Relaxed structures: Cs2SeF2Cl4

In Cs2SeF2Cl4, a fraction x of the Cl atoms was replaced by Br. Every composition used one cell of 9 atoms with 4 of these sites, and the atoms and the lattice relaxed.

Cs2SeF2Cl4 (I4/mmm), relaxed in LDA (GPAW):
{"group": "I4/mmm", "cell": {"a": 6.751, "c": 9.957}, "sites": [["Cl", "8h", 0.2487, 0.2487, 0.5], ["Cs", "4d", 0, 0.5, 0.25], ["F", "4e", 0, 0, 0.1925], ["Se", "2a", 0, 0, 0]]}

Cs2SeF2Cl4 (I4/mmm), relaxed in r2SCAN+D3(BJ)-ATM (our DFT code):
{"group": "I4/mmm", "cell": {"a": 7.039, "c": 10.253}, "sites": [["Cl", "8h", 0.2444, 0.2444, 0], ["Cs", "4d", 0, 0.5, 0.25], ["F", "4e", 0, 0, 0.1871], ["Se", "2a", 0, 0, 0]]}

Cs2SeF2Cl4 (I4/mmm), relaxed in rMS-RPBEl (VASP):
{"group": "I4/mmm", "cell": {"a": 7.719, "c": 10.733}, "sites": [["Cl", "8h", 0.2251, 0.2251, 0], ["Cs", "4d", 0, 0.5, 0.25], ["F", "4e", 0, 0, 0.1801], ["Se", "2a", 0, 0, 0]]}

Cs2SeF2BrCl3 (Fmm2), unstable to distortion according to a learned potential, relaxed in PBEsol (our DFT code):
{"group": "Fmm2", "cell": {"a": 10.228, "b": 10.295, "c": 9.937}, "sites": [["Br", "4a", 0, 0, 0.7416], ["Cl", "4a", 0, 0, 0.2452], ["Cl", "8c", 0, 0.2356, 0.0016], ["Cs", "8b", 0.25, 0.25, 0.2519], ["F", "8d", 0.1876, 0, 0.0025], ["Se", "4a", 0, 0, 0.0013]]}

Cs2SeF2BrCl3 (Fmm2), unstable to distortion according to a learned potential, relaxed in LDA (GPAW):
{"group": "Fmm2", "cell": {"a": 9.927, "b": 10.017, "c": 9.441}, "sites": [["Br", "4a", 0, 0, 0.2692], ["Cl", "4a", 0, 0, 0.7436], ["Cl", "8d", 0.242, 0, 0.9989], ["Cs", "8b", 0.25, 0.25, 0.2478], ["F", "8c", 0, 0.1912, 0.9975], ["Se", "4a", 0, 0, 0.9988]]}

Cs2SeF2BrCl3 (Fmm2), unstable to distortion according to a learned potential, relaxed in r2SCAN+D3(BJ)-ATM (our DFT code):
{"group": "Fmm2", "cell": {"a": 10.313, "b": 10.337, "c": 9.856}, "sites": [["Br", "4a", 0, 0, 0.7383], ["Cl", "4a", 0, 0, 0.2488], ["Cl", "8c", 0, 0.2355, 0.0012], ["Cs", "8b", 0.25, 0.25, 0.2518], ["F", "8d", 0.1858, 0, 0.0028], ["Se", "4a", 0, 0, 0.0014]]}

Cs2SeF2BrCl3 (Fmm2), unstable to distortion according to a learned potential, relaxed in rMS-RPBEl (VASP):
{"group": "Fmm2", "cell": {"a": 10.829, "b": 11.195, "c": 10.921}, "sites": [["Br", "4a", 0, 0, 0.2386], ["Cl", "4a", 0, 0, 0.7733], ["Cl", "8c", 0, 0.2197, 0.9983], ["Cs", "8b", 0.25, 0.25, 0.2497], ["F", "8d", 0.1784, 0, 0.997], ["Se", "4a", 0, 0, 0.9981]]}

Cs2SeF2Br2Cl2 (Fmmm), unstable to distortion according to a learned potential, relaxed in PBEsol (our DFT code):
{"group": "Fmmm", "cell": {"a": 9.873, "b": 10.298, "c": 10.527}, "sites": [["Br", "8g", 0.2383, 0, 0.5], ["Cl", "8i", 0, 0, 0.2306], ["Cs", "8f", 0.25, 0.25, 0.25], ["F", "8h", 0, 0.1863, 0], ["Se", "4a", 0, 0, 0]]}

Cs2SeF2Br2Cl2 (Fmmm), unstable to distortion according to a learned potential, relaxed in LDA (GPAW):
{"group": "Fmmm", "cell": {"a": 9.284, "b": 10.081, "c": 10.245}, "sites": [["Br", "8g", 0.2239, 0, 0.5], ["Cl", "8i", 0, 0, 0.2347], ["Cs", "8f", 0.25, 0.25, 0.25], ["F", "8h", 0, 0.1899, 0], ["Se", "4a", 0, 0, 0]]}

Cs2SeF2Br2Cl2 (Fmmm), unstable to distortion according to a learned potential, relaxed in r2SCAN+D3(BJ)-ATM (our DFT code):
{"group": "Fmmm", "cell": {"a": 9.742, "b": 10.379, "c": 10.631}, "sites": [["Br", "8g", 0.2332, 0, 0.5], ["Cl", "8i", 0, 0, 0.2292], ["Cs", "8f", 0.25, 0.25, 0.25], ["F", "8h", 0, 0.1846, 0], ["Se", "4a", 0, 0, 0]]}

Cs2SeF2Br2Cl2 (Fmmm), unstable to distortion according to a learned potential, relaxed in rMS-RPBEl (VASP):
{"group": "Fmmm", "cell": {"a": 10.909, "b": 10.931, "c": 11.425}, "sites": [["Br", "8h", 0, 0.2402, 0], ["Cl", "8i", 0, 0, 0.2153], ["Cs", "8f", 0.25, 0.25, 0.25], ["F", "8g", 0.177, 0, 0], ["Se", "4a", 0, 0, 0]]}

Cs2SeF2Br3Cl (Fmm2), unstable to distortion according to a learned potential, relaxed in PBEsol (our DFT code):
{"group": "Fmm2", "cell": {"a": 10.215, "b": 10.372, "c": 10.5}, "sites": [["Br", "4a", 0, 0, 0.2441], ["Br", "8d", 0.2468, 0, 0.4992], ["Cl", "4a", 0, 0, 0.7664], ["Cs", "8b", 0.25, 0.25, 0.2505], ["F", "8c", 0, 0.1848, 0.9961], ["Se", "4a", 0, 0, 0.9978]]}

Cs2SeF2Br3Cl (Fmm2), unstable to distortion according to a learned potential, relaxed in LDA (GPAW):
{"group": "Fmm2", "cell": {"a": 9.755, "b": 10.119, "c": 10.17}, "sites": [["Br", "4a", 0, 0, 0.2484], ["Br", "8d", 0.237, 0, 0.5008], ["Cl", "4a", 0, 0, 0.7596], ["Cs", "8b", 0.25, 0.25, 0.2522], ["F", "8c", 0, 0.1889, 0.9944], ["Se", "4a", 0, 0, 0.9971]]}

Cs2SeF2Br3Cl (Fmm2), unstable to distortion according to a learned potential, relaxed in r2SCAN+D3(BJ)-ATM (our DFT code):
{"group": "Fmm2", "cell": {"a": 10.18, "b": 10.421, "c": 10.585}, "sites": [["Br", "4a", 0, 0, 0.2428], ["Br", "8d", 0.2445, 0, 0.4999], ["Cl", "4a", 0, 0, 0.7667], ["Cs", "8b", 0.25, 0.25, 0.2511], ["F", "8c", 0, 0.1836, 0.9954], ["Se", "4a", 0, 0, 0.9976]]}

Cs2SeF2Br3Cl (Fmm2), unstable to distortion according to a learned potential, relaxed in rMS-RPBEl (VASP):
{"group": "Fmm2", "cell": {"a": 10.995, "b": 11.222, "c": 11.451}, "sites": [["Br", "4a", 0, 0, 0.7727], ["Br", "8c", 0, 0.2341, 0.0014], ["Cl", "4a", 0, 0, 0.2169], ["Cs", "8b", 0.25, 0.25, 0.2488], ["F", "8d", 0.1755, 0, 0.0038], ["Se", "4a", 0, 0, 0.0024]]}

Cs2SeF2Br4 (I4/mmm), unstable to distortion according to a learned potential, relaxed in PBEsol (our DFT code):
{"group": "I4/mmm", "cell": {"a": 7.399, "c": 10.439}, "sites": [["Br", "8h", 0.2474, 0.2474, 0], ["Cs", "4d", 0, 0.5, 0.25], ["F", "4e", 0, 0, 0.1835], ["Se", "2a", 0, 0, 0]]}

Cs2SeF2Br4 (I4/mmm), unstable to distortion according to a learned potential, relaxed in LDA (GPAW):
{"group": "I4/mmm", "cell": {"a": 7.142, "c": 10.165}, "sites": [["Br", "8h", 0.2458, 0.2458, 0.5], ["Cs", "4d", 0, 0.5, 0.25], ["F", "4e", 0, 0, 0.1879], ["Se", "2a", 0, 0, 0]]}

Cs2SeF2Br4 (I4/mmm), unstable to distortion according to a learned potential, relaxed in r2SCAN+D3(BJ)-ATM (our DFT code):
{"group": "I4/mmm", "cell": {"a": 7.438, "c": 10.466}, "sites": [["Br", "8h", 0.2474, 0.2474, 0], ["Cs", "4d", 0, 0.5, 0.25], ["F", "4e", 0, 0, 0.1827], ["Se", "2a", 0, 0, 0]]}

Cs2SeF2Br4 (I4/mmm), unstable to distortion according to a learned potential, relaxed in rMS-RPBEl (VASP):
{"group": "I4/mmm", "cell": {"a": 8.108, "c": 11.068}, "sites": [["Br", "8h", 0.2292, 0.2292, 0], ["Cs", "4d", 0, 0.5, 0.25], ["F", "4e", 0, 0, 0.1742], ["Se", "2a", 0, 0, 0]]}
